Relaxed structures: CaInAl2As

Films of CaInAl2As with (11-20) faces were cut to different thicknesses. Each has the bulk's composition, and bare surfaces. Indices refer to the conventional cell of the ordered crystal (P3m1). The in-plane lattice was held at the bulk's, and all atoms relaxed.

The (11-20) surface of CaInAl2As (P3m1), 4.4 Å film, relaxed in PBE (VASP):
10
Lattice="7.3972 0 0 0 7.5837 0 0 0 15.1893" pbc="T T F"
In 1.882 3.855 5.832
Al 4.529 3.99 6.596
As 5.482 6.339 6.696
Ca 0.043 1.075 6.867
Al 2.857 6.227 7.053
Al 2.857 2.435 8.137
Ca 0.043 4.867 8.322
As 5.482 2.547 8.493
Al 4.529 0.199 8.593
In 1.882 0.064 9.357

The (11-20) surface of CaInAl2As (P3m1), 6.6 Å film, relaxed in PBE (VASP):
15
Lattice="7.3972 0 0 0 7.5837 0 0 0 17.3786" pbc="T T F"
In 1.998 3.36 5.982
Ca 6.947 1.196 6.411
Al 4.833 3.806 6.451
As 5.289 6.363 6.566
Al 2.881 5.795 7.274
Al 4.61 0.059 8.689
In 1.868 0.729 8.689
As 5.735 2.609 8.689
Al 3.156 3.326 8.689
Ca 7.31 5.323 8.689
Al 2.881 5.795 10.105
As 5.289 6.363 10.813
Al 4.833 3.806 10.927
Ca 6.947 1.196 10.968
In 1.998 3.36 11.396

The (11-20) surface of CaInAl2As (P3m1), 8.8 Å film, relaxed in PBE (VASP):
20
Lattice="7.3972 0 0 0 7.5837 0 0 0 19.5679" pbc="T T F"
Ca 6.73 1.304 6.37
In 2.024 3.191 6.363
Al 4.859 3.785 6.543
As 5.254 6.345 6.655
Al 3.052 5.537 7.735
In 1.79 0.437 8.241
Ca 7.378 5.237 8.579
Al 4.644 0.24 8.685
As 5.662 2.699 8.861
Al 2.991 2.823 9.077
Al 2.991 6.615 10.491
As 5.662 6.491 10.707
Al 4.644 4.032 10.882
Ca 7.378 1.445 10.989
In 1.79 4.229 11.327
Al 3.052 1.745 11.833
As 5.254 2.553 12.913
Al 4.859 7.577 13.025
Ca 6.73 5.096 13.198
In 2.024 6.983 13.205
